Relaxed structures: BaTiS3

In BaTiS3, every S atom was replaced by O, Se or Te. Each began in the structure of BaTiS3, and the atoms and the lattice relaxed within its symmetry.

BaTiS3 (Amm2), relaxed in PBE (VASP):
{"group": "Amm2", "cell": {"a": 4.794, "b": 6.881, "c": 6.986}, "sites": [["Ba", "2a", 0, 0, 0.0044], ["S", "2a", 0, 0, 0.5244], ["S", "4e", 0.5, 0.2474, 0.7606], ["Ti", "2b", 0.5, 0, 0.4701]]}

BaTiSe3 (Pm), held on the lattice of BaTiS3, relaxed in PBE (VASP):
{"group": "Pm", "cell": {"a": 4.895, "b": 4.8, "c": 4.898, "beta": 90.76}, "sites": [["Ba", "1a", 0.0154, 0, 0.9845], ["Se", "1a", 0.5333, 0, 0.4667], ["Se", "1b", 0.5103, 0.5, 0.0078], ["Se", "1b", 0.9922, 0.5, 0.4895], ["Ti", "1b", 0.4687, 0.5, 0.5315]]}
